Relaxed structures: Ba2PtZn3Ga4

In Ba2PtZn3Ga4, one Pt atom in 4 was replaced by Al, Ni or Ag. All runs used one cell of 40 atoms, in which the atoms and the lattice relaxed.

Ba2PtZn3Ga4 (P-4m2), relaxed in r2SCAN:
{"group": "P-4m2", "cell": {"a": 4.504, "c": 10.73}, "sites": [["Ba", "2g", 0, 0.5, 0.2461], ["Ga", "1c", 0.5, 0.5, 0.5], ["Ga", "1d", 0, 0, 0.5], ["Ga", "2g", 0, 0.5, 0.8859], ["Pt", "1a", 0, 0, 0], ["Zn", "1b", 0.5, 0.5, 0], ["Zn", "2g", 0, 0.5, 0.6296]]}

Ba2PtZn3Ga4 (P-4m2), relaxed in PBEsol:
{"group": "P-4m2", "cell": {"a": 4.46, "c": 10.587}, "sites": [["Ba", "2g", 0, 0.5, 0.2455], ["Ga", "1c", 0.5, 0.5, 0.5], ["Ga", "1d", 0, 0, 0.5], ["Ga", "2g", 0, 0.5, 0.8831], ["Pt", "1a", 0, 0, 0], ["Zn", "1b", 0.5, 0.5, 0], ["Zn", "2g", 0, 0.5, 0.6314]]}

Ba2PtZn3Ga4 (P-4m2), relaxed in HSE12s:
{"group": "P-4m2", "cell": {"a": 4.54, "c": 10.855}, "sites": [["Ba", "2g", 0, 0.5, 0.2443], ["Ga", "1c", 0.5, 0.5, 0.5], ["Ga", "1d", 0, 0, 0.5], ["Ga", "2g", 0, 0.5, 0.8883], ["Pt", "1a", 0, 0, 0], ["Zn", "1b", 0.5, 0.5, 0], ["Zn", "2g", 0, 0.5, 0.6331]]}

Ba2PtZn3Ga4 (P-4m2), relaxed in HSE06:
{"group": "P-4m2", "cell": {"a": 4.532, "c": 10.816}, "sites": [["Ba", "2g", 0, 0.5, 0.2448], ["Ga", "1c", 0.5, 0.5, 0.5], ["Ga", "1d", 0, 0, 0.5], ["Ga", "2g", 0, 0.5, 0.8875], ["Pt", "1a", 0, 0, 0], ["Zn", "1b", 0.5, 0.5, 0], ["Zn", "2g", 0, 0.5, 0.6325]]}

Al substituting for Pt in Ba2PtZn3Ga4 (P-4m2), 1 in 4, relaxed in r2SCAN:
{"group": "I-4m2", "cell": {"a": 8.914, "c": 22.007}, "sites": [["Al", "2a", 0, 0, 0], ["Ba", "8i", 0, 0.2453, 0.6234], ["Ba", "8i", 0, 0.2531, 0.1251], ["Ga", "2c", 0, 0.5, 0.25], ["Ga", "2d", 0, 0.5, 0.75], ["Ga", "4e", 0, 0, 0.2498], ["Ga", "8h", 0.2485, 0.2515, 0.75], ["Ga", "8i", 0, 0.2538, 0.9357], ["Ga", "8i", 0, 0.2539, 0.4456], ["Pt", "2b", 0, 0, 0.5], ["Pt", "4f", 0, 0.5, 0.503], ["Zn", "8g", 0.2412, 0.2412, 0], ["Zn", "8i", 0, 0.2501, 0.3136], ["Zn", "8i", 0, 0.2521, 0.8147]]}

Al substituting for Pt in Ba2PtZn3Ga4 (P-4m2), 1 in 4, relaxed in PBEsol:
{"group": "I-4m2", "cell": {"a": 8.829, "c": 21.676}, "sites": [["Al", "2a", 0, 0, 0], ["Ba", "8i", 0, 0.2465, 0.6235], ["Ba", "8i", 0, 0.2518, 0.1247], ["Ga", "2c", 0, 0.5, 0.25], ["Ga", "2d", 0, 0.5, 0.75], ["Ga", "4e", 0, 0, 0.2505], ["Ga", "8h", 0.2499, 0.2501, 0.25], ["Ga", "8i", 0, 0.2532, 0.4428], ["Ga", "8i", 0, 0.2542, 0.9353], ["Pt", "2b", 0, 0, 0.5], ["Pt", "4f", 0, 0.5, 0.5021], ["Zn", "8g", 0.2439, 0.2439, 0], ["Zn", "8i", 0, 0.2505, 0.3159], ["Zn", "8i", 0, 0.2512, 0.8148]]}

Al substituting for Pt in Ba2PtZn3Ga4 (P-4m2), 1 in 4, relaxed in HSE06:
{"group": "I-4m2", "cell": {"a": 8.96, "c": 22.211}, "sites": [["Al", "2a", 0, 0, 0], ["Ba", "8i", 0, 0.2456, 0.6228], ["Ba", "8i", 0, 0.2522, 0.1243], ["Ga", "2c", 0, 0.5, 0.25], ["Ga", "2d", 0, 0.5, 0.75], ["Ga", "4e", 0, 0, 0.2501], ["Ga", "8h", 0.2491, 0.2509, 0.75], ["Ga", "8i", 0, 0.2538, 0.4462], ["Ga", "8i", 0, 0.2552, 0.9361], ["Pt", "2b", 0, 0, 0.5], ["Pt", "4f", 0, 0.5, 0.5027], ["Zn", "8g", 0.2412, 0.2412, 0], ["Zn", "8i", 0, 0.2506, 0.3158], ["Zn", "8i", 0, 0.2524, 0.8159]]}

Ni substituting for Pt in Ba2PtZn3Ga4 (P-4m2), 1 in 4, relaxed in r2SCAN:
{"group": "I-4m2", "cell": {"a": 8.974, "c": 21.5}, "sites": [["Ba", "8i", 0, 0.2501, 0.1228], ["Ba", "8i", 0, 0.2518, 0.6225], ["Ga", "2c", 0, 0.5, 0.25], ["Ga", "2d", 0, 0.5, 0.75], ["Ga", "4e", 0, 0, 0.2504], ["Ga", "8h", 0.2499, 0.2501, 0.75], ["Ga", "8i", 0, 0.2423, 0.9446], ["Ga", "8i", 0, 0.2505, 0.4432], ["Ni", "2a", 0, 0, 0], ["Pt", "2b", 0, 0, 0.5], ["Pt", "4f", 0, 0.5, 0.5009], ["Zn", "8g", 0.2491, 0.2491, 0], ["Zn", "8i", 0, 0.2493, 0.815], ["Zn", "8i", 0, 0.2499, 0.3151]]}

Ni substituting for Pt in Ba2PtZn3Ga4 (P-4m2), 1 in 4, relaxed in PBEsol:
{"group": "I-4m2", "cell": {"a": 8.886, "c": 21.198}, "sites": [["Ba", "8i", 0, 0.2501, 0.1224], ["Ba", "8i", 0, 0.2521, 0.6223], ["Ga", "2c", 0, 0.5, 0.25], ["Ga", "2d", 0, 0.5, 0.75], ["Ga", "4e", 0, 0, 0.2503], ["Ga", "8h", 0.2498, 0.2502, 0.75], ["Ga", "8i", 0, 0.2416, 0.9436], ["Ga", "8i", 0, 0.2503, 0.4415], ["Ni", "2a", 0, 0, 0], ["Pt", "2b", 0, 0, 0.5], ["Pt", "4f", 0, 0.5, 0.5009], ["Zn", "8g", 0.25, 0.25, 0.5], ["Zn", "8i", 0, 0.2491, 0.8163], ["Zn", "8i", 0, 0.2499, 0.316]]}

Ni substituting for Pt in Ba2PtZn3Ga4 (P-4m2), 1 in 4, relaxed in HSE06:
{"group": "I-4m2", "cell": {"a": 9.035, "c": 21.652}, "sites": [["Ba", "8i", 0, 0.2498, 0.1221], ["Ba", "8i", 0, 0.2519, 0.622], ["Ga", "2c", 0, 0.5, 0.25], ["Ga", "2d", 0, 0.5, 0.75], ["Ga", "4e", 0, 0, 0.2503], ["Ga", "8h", 0.2498, 0.2502, 0.75], ["Ga", "8i", 0, 0.2431, 0.9458], ["Ga", "8i", 0, 0.2502, 0.4436], ["Ni", "2a", 0, 0, 0], ["Pt", "2b", 0, 0, 0.5], ["Pt", "4f", 0, 0.5, 0.5005], ["Zn", "8g", 0.2498, 0.2498, 0.5], ["Zn", "8i", 0, 0.2491, 0.8168], ["Zn", "8i", 0, 0.25, 0.3166]]}

Ag substituting for Pt in Ba2PtZn3Ga4 (P-4m2), 1 in 4, relaxed in r2SCAN:
{"group": "I-4m2", "cell": {"a": 9.014, "c": 21.595}, "sites": [["Ag", "2a", 0, 0, 0], ["Ba", "8i", 0, 0.2443, 0.6238], ["Ba", "8i", 0, 0.2509, 0.1239], ["Ga", "2c", 0, 0.5, 0.25], ["Ga", "2d", 0, 0.5, 0.75], ["Ga", "4e", 0, 0, 0.2494], ["Ga", "8h", 0.25, 0.25, 0.75], ["Ga", "8i", 0, 0.2518, 0.4443], ["Ga", "8i", 0, 0.2605, 0.9385], ["Pt", "2b", 0, 0, 0.5], ["Pt", "4f", 0, 0.5, 0.5013], ["Zn", "8g", 0.2457, 0.2457, 0], ["Zn", "8i", 0, 0.2509, 0.314], ["Zn", "8i", 0, 0.2515, 0.8143]]}

Ag substituting for Pt in Ba2PtZn3Ga4 (P-4m2), 1 in 4, relaxed in PBEsol:
{"group": "I-4m2", "cell": {"a": 8.915, "c": 21.328}, "sites": [["Ag", "2a", 0, 0, 0], ["Ba", "8i", 0, 0.2452, 0.6235], ["Ba", "8i", 0, 0.2504, 0.1237], ["Ga", "2c", 0, 0.5, 0.25], ["Ga", "2d", 0, 0.5, 0.75], ["Ga", "4e", 0, 0, 0.2498], ["Ga", "8h", 0.2495, 0.2505, 0.25], ["Ga", "8i", 0, 0.2517, 0.4423], ["Ga", "8i", 0, 0.2592, 0.9378], ["Pt", "2b", 0, 0, 0.5], ["Pt", "4f", 0, 0.5, 0.5006], ["Zn", "8g", 0.2472, 0.2472, 0], ["Zn", "8i", 0, 0.2509, 0.3156], ["Zn", "8i", 0, 0.2511, 0.8149]]}

Ag substituting for Pt in Ba2PtZn3Ga4 (P-4m2), 1 in 4, relaxed in HSE12s:
{"group": "I-4m2", "cell": {"a": 9.091, "c": 21.868}, "sites": [["Ag", "2a", 0, 0, 0], ["Ba", "8i", 0, 0.2433, 0.6231], ["Ba", "8i", 0, 0.2504, 0.1232], ["Ga", "2c", 0, 0.5, 0.25], ["Ga", "2d", 0, 0.5, 0.75], ["Ga", "4e", 0, 0, 0.2497], ["Ga", "8h", 0.2495, 0.2505, 0.25], ["Ga", "8i", 0, 0.2519, 0.446], ["Ga", "8i", 0, 0.2639, 0.9387], ["Pt", "2b", 0, 0, 0.5], ["Pt", "4f", 0, 0.5, 0.5011], ["Zn", "8g", 0.2445, 0.2445, 0], ["Zn", "8i", 0, 0.2515, 0.3161], ["Zn", "8i", 0, 0.2519, 0.8156]]}

Ag substituting for Pt in Ba2PtZn3Ga4 (P-4m2), 1 in 4, relaxed in HSE06:
{"group": "I-4m2", "cell": {"a": 9.065, "c": 21.819}, "sites": [["Ag", "2a", 0, 0, 0], ["Ba", "8i", 0, 0.2436, 0.6232], ["Ba", "8i", 0, 0.2504, 0.1234], ["Ga", "2c", 0, 0.5, 0.25], ["Ga", "2d", 0, 0.5, 0.75], ["Ga", "4e", 0, 0, 0.2497], ["Ga", "8h", 0.2496, 0.2504, 0.25], ["Ga", "8i", 0, 0.252, 0.4453], ["Ga", "8i", 0, 0.263, 0.9385], ["Pt", "2b", 0, 0, 0.5], ["Pt", "4f", 0, 0.5, 0.5012], ["Zn", "8g", 0.2449, 0.2449, 0], ["Zn", "8i", 0, 0.2514, 0.3158], ["Zn", "8i", 0, 0.2518, 0.8154]]}
